Relaxed structures: ZrTiO4

A uniaxial stress strained ZrTiO4 along [010]. Positive strain is tensile. Indices refer to the conventional cell of the ordered crystal (Pmmm). On the tetragonal axes of the simpler crystal in which Ti and Zr aren't told apart, [010] is of the type <110>. The atoms and the rest of the lattice relaxed, so that the only stress is the imposed one.

ZrTiO4 (Pmmm), unstable to distortion according to a learned potential, relaxed in PBEsol (VASP):
{"group": "Pmmm", "cell": {"a": 3.11, "b": 6.671, "c": 6.712}, "sites": [["O", "2o", 0.5, 0.3157, 0], ["O", "2p", 0.5, 0.2067, 0.5], ["O", "2q", 0, 0, 0.1963], ["O", "2r", 0, 0.5, 0.3061], ["Ti", "1e", 0, 0.5, 0], ["Ti", "1h", 0.5, 0.5, 0.5], ["Zr", "1b", 0.5, 0, 0], ["Zr", "1c", 0, 0, 0.5]]}

ZrTiO4 (Pmmm), -2.4% uniaxial strain along [010], relaxed in r2SCAN (VASP):
{"group": "Pmmm", "cell": {"a": 3.155, "b": 6.528, "c": 6.714}, "sites": [["O", "2o", 0.5, 0.3163, 0], ["O", "2p", 0.5, 0.2062, 0.5], ["O", "2q", 0, 0, 0.1961], ["O", "2r", 0, 0.5, 0.3054], ["Ti", "1e", 0, 0.5, 0], ["Ti", "1h", 0.5, 0.5, 0.5], ["Zr", "1b", 0.5, 0, 0], ["Zr", "1c", 0, 0, 0.5]]}

ZrTiO4 (Pmmm), -2.4% uniaxial strain along [010], relaxed in PBEsol (VASP):
{"group": "Pmmm", "cell": {"a": 3.139, "b": 6.511, "c": 6.696}, "sites": [["O", "2o", 0.5, 0.3163, 0], ["O", "2p", 0.5, 0.2061, 0.5], ["O", "2q", 0, 0, 0.1962], ["O", "2r", 0, 0.5, 0.3053], ["Ti", "1e", 0, 0.5, 0], ["Ti", "1h", 0.5, 0.5, 0.5], ["Zr", "1b", 0.5, 0, 0], ["Zr", "1c", 0, 0, 0.5]]}

ZrTiO4 (Pmmm), -1.2% uniaxial strain along [010], relaxed in r2SCAN (VASP):
{"group": "Pmmm", "cell": {"a": 3.14, "b": 6.609, "c": 6.721}, "sites": [["O", "2o", 0.5, 0.3159, 0], ["O", "2p", 0.5, 0.2065, 0.5], ["O", "2q", 0, 0, 0.1962], ["O", "2r", 0, 0.5, 0.3057], ["Ti", "1e", 0, 0.5, 0], ["Ti", "1h", 0.5, 0.5, 0.5], ["Zr", "1b", 0.5, 0, 0], ["Zr", "1c", 0, 0, 0.5]]}

ZrTiO4 (Pmmm), -1.2% uniaxial strain along [010], relaxed in PBEsol (VASP):
{"group": "Pmmm", "cell": {"a": 3.124, "b": 6.591, "c": 6.704}, "sites": [["O", "2o", 0.5, 0.3159, 0], ["O", "2p", 0.5, 0.2065, 0.5], ["O", "2q", 0, 0, 0.1963], ["O", "2r", 0, 0.5, 0.3057], ["Ti", "1e", 0, 0.5, 0], ["Ti", "1h", 0.5, 0.5, 0.5], ["Zr", "1b", 0.5, 0, 0], ["Zr", "1c", 0, 0, 0.5]]}

ZrTiO4 (Pmmm), +1.2% uniaxial strain along [010], relaxed in r2SCAN (VASP):
{"group": "Pmmm", "cell": {"a": 3.113, "b": 6.736, "c": 6.769}, "sites": [["O", "2m", 0, 0.1962, 0], ["O", "2n", 0, 0.3066, 0.5], ["O", "2s", 0.5, 0, 0.3157], ["O", "2t", 0.5, 0.5, 0.2066], ["Ti", "1c", 0, 0, 0.5], ["Ti", "1h", 0.5, 0.5, 0.5], ["Zr", "1b", 0.5, 0, 0], ["Zr", "1e", 0, 0.5, 0]]}

ZrTiO4 (Pmmm), +1.2% uniaxial strain along [010], relaxed in PBEsol (VASP):
{"group": "Pmmm", "cell": {"a": 3.096, "b": 6.72, "c": 6.751}, "sites": [["O", "2m", 0, 0.1963, 0], ["O", "2n", 0, 0.3065, 0.5], ["O", "2s", 0.5, 0, 0.3156], ["O", "2t", 0.5, 0.5, 0.2066], ["Ti", "1c", 0, 0, 0.5], ["Ti", "1h", 0.5, 0.5, 0.5], ["Zr", "1b", 0.5, 0, 0], ["Zr", "1e", 0, 0.5, 0]]}

ZrTiO4 (Pmmm), +2.4% uniaxial strain along [010], relaxed in r2SCAN (VASP):
{"group": "Pmmm", "cell": {"a": 3.101, "b": 6.743, "c": 6.849}, "sites": [["O", "2m", 0, 0.1961, 0], ["O", "2n", 0, 0.3071, 0.5], ["O", "2s", 0.5, 0, 0.3158], ["O", "2t", 0.5, 0.5, 0.2063], ["Ti", "1c", 0, 0, 0.5], ["Ti", "1h", 0.5, 0.5, 0.5], ["Zr", "1b", 0.5, 0, 0], ["Zr", "1e", 0, 0.5, 0]]}

ZrTiO4 (Pmmm), +2.4% uniaxial strain along [010], relaxed in PBEsol (VASP):
{"group": "Pmmm", "cell": {"a": 3.085, "b": 6.727, "c": 6.831}, "sites": [["O", "2m", 0, 0.1962, 0], ["O", "2n", 0, 0.307, 0.5], ["O", "2s", 0.5, 0, 0.3157], ["O", "2t", 0.5, 0.5, 0.2064], ["Ti", "1c", 0, 0, 0.5], ["Ti", "1h", 0.5, 0.5, 0.5], ["Zr", "1b", 0.5, 0, 0], ["Zr", "1e", 0, 0.5, 0]]}

ZrTiO4 (Pmmm), +2.4% uniaxial strain along [010], other dimensions held, relaxed in r2SCAN (VASP):
{"group": "Pmmm", "cell": {"a": 3.126, "b": 6.729, "c": 6.849}, "sites": [["O", "2m", 0, 0.1955, 0], ["O", "2n", 0, 0.3072, 0.5], ["O", "2s", 0.5, 0, 0.316], ["O", "2t", 0.5, 0.5, 0.2059], ["Ti", "1c", 0, 0, 0.5], ["Ti", "1h", 0.5, 0.5, 0.5], ["Zr", "1b", 0.5, 0, 0], ["Zr", "1e", 0, 0.5, 0]]}

ZrTiO4 (Pmmm), +2.4% uniaxial strain along [010], other dimensions held, relaxed in PBEsol (VASP):
{"group": "Pmmm", "cell": {"a": 3.11, "b": 6.712, "c": 6.831}, "sites": [["O", "2m", 0, 0.1957, 0], ["O", "2n", 0, 0.3072, 0.5], ["O", "2s", 0.5, 0, 0.3159], ["O", "2t", 0.5, 0.5, 0.206], ["Ti", "1c", 0, 0, 0.5], ["Ti", "1h", 0.5, 0.5, 0.5], ["Zr", "1b", 0.5, 0, 0], ["Zr", "1e", 0, 0.5, 0]]}
